HfTi2NbN4 (P-6m2)

This crystal was modelled from HfZr2NbN4 (P-6m2; itself made from ZrN by substitution) by replacing Zr by Ti.

We optimised the atoms and lattice with plane-wave PBEsol, keeping the symmetry. For comparison we relaxed it with the machine-learned potential PET-OMAD-S.

Computing times, on virtual CPUs of a shared Intel Xeon (Granite Rapids) server
Method | k-points | One run
PBEsol | 15×15×4 | 96 s on 1 CPU
r2SCAN | 15×15×4 | 96 s on 1 CPU
PET-OMAD-S | n/a | under 1 s on 1 CPU
One run is the wall time to compute the 8-atom cell from scratch, at fixed geometry with those k-points, plus any analysis of its bands, orbitals and charges, which differs between methods.

The density of states is a broadened average over interpolated bands, and can be 20% or more from the value at the Fermi level itself. The resistivity is only the part that phonons cause in a perfect, ordered crystal, by the Boltzmann equation with harmonic phonons and no thermal expansion. In tests, half of 39 compounds measured 1.2 to 2 times PBEsol's, in part from their defects. A third measured more, carbides often several times as much, and a few somewhat less. Spin-orbit coupling is left out, and can matter with Hf: in tests with Ta, W, Re, Ir and Pt, leaving it out put the resistivity 4 to 36% low. The mean over directions is the inverse of the mean conductivity, and is near a polycrystal's value.

Property | PBEsol | PET-OMAD-S
Formation energy (eV/atom) | −1.677 | −1.741
Volume per atom (Å³) | 10.14 | 10.10
Resistivity from phonons at 300 K (mean over directions), in μΩ cm | 34.1 | n/a
Bulk modulus (GPa) | 296 | 258
Density of states at E_F (states/eV per atom) | 0.42 | n/a
Shear modulus (GPa) | 162 | 142

It has no band gap in PBEsol.

At 0 K, PBEsol finds no imaginary vibration in a supercell of 144 atoms.

The crystal is hexagonal (P-6m2). Its primitive cell in extended XYZ format, in Å:
8
Lattice="2.9852 0 0 -1.4926 2.5852 0 0 0 10.5129" pbc="T T T"
N 1.493 0.862 9.184
N 1.493 0.862 1.329
N 1.493 0.862 3.879
N 1.493 0.862 6.634
Ti 0 1.723 2.641
Ti 0 1.723 7.871
Nb 0 0 0
Hf 0 0 5.256